Computed properties of Pd2AlSn3 (Pn-3m)

This crystal was modelled from PdAl2 (Fm-3m) by replacing 75% of the Al by Sn in an ordered pattern.

How was it computed?
VASP relaxed the cell in r2SCAN, with PBE PAW potentials (Al, Pd, Sn_d), a 450 eV cutoff, Gaussian smearing of 0.1 eV. A copy was also relaxed with PBEsol (VASP).

Computing times, on virtual CPUs of a shared Intel Xeon server
Method | k-points | One run
r2SCAN (VASP) | 6×6×6 | 3.3 min on 2 CPUs
PBEsol (VASP) | 6×6×6 | 3.3 min on 1 CPU
SCAN+rVV10 (VASP) | 6×6×6 | 7.3 min on 2 CPUs
One run is the wall time to compute the 12-atom cell from scratch, at fixed geometry with those k-points, plus any analysis of its bands, orbitals and charges, which differs between methods.

The thermal expansion is from quasi-harmonic theory to first order, for the perfect crystal. Against 74 measured crystals, r2SCAN's mean coefficient was typically 10% off, and one time in ten 30% or more. PBEsol's was no worse, at 9% and 21%. The phonons were computed in supercells, with k-meshes of their own and a smearing of 0.3 eV. The learned potential's expansion is only a rough guide: typically 10% off PBEsol's, and at times a third or more. A metal's electrons add a small part, which the learned potential leaves out. The heat capacity is that of harmonic phonons and any free electrons at the static lattice, with the work of expansion. Against 65 measured crystals, the heat capacity in r2SCAN or PBEsol was typically 1.5% off, and one time in ten 5% or more.

Where are the atoms?
The crystal is cubic (Pn-3m). Its primitive cell in JSON:
{"lattice_angstrom": [[0.0, 6.341, 0.0], [0.0, 0.0, 6.341], [6.341, 0.0, 0.0]], "species": ["Sn", "Sn", "Sn", "Sn", "Sn", "Sn", "Al", "Al", "Pd", "Pd", "Pd", "Pd"], "fractional": [[0.25, 0.25, 0.25], [0.25, 0.75, 0.75], [0.75, 0.75, 0.25], [0.75, 0.75, 0.75], [0.75, 0.25, 0.25], [0.25, 0.25, 0.75], [0.75, 0.25, 0.75], [0.25, 0.75, 0.25], [0.0, 0.0, 0.0], [0.0, 0.5, 0.5], [0.5, 0.0, 0.5], [0.5, 0.5, 0.0]]}

What does the calculation predict?
Method | Formation energy (eV/atom) | Volume per atom (Å³) | Mean linear thermal expansion coefficient at 300 K (10⁻⁶/K) | Heat capacity at constant pressure at 300 K (J/(K·mol of atoms))
r2SCAN | −0.387 | 21.25 | 14.1 | 25.0
PBEsol | −0.451 | 20.94 | 13.4 | 24.9

It has no band gap in r2SCAN, and the states at the Fermi level are mainly Pd d and Sn p.

What is known of its stability?
At 0 K, r2SCAN finds no imaginary vibration at the zone centre.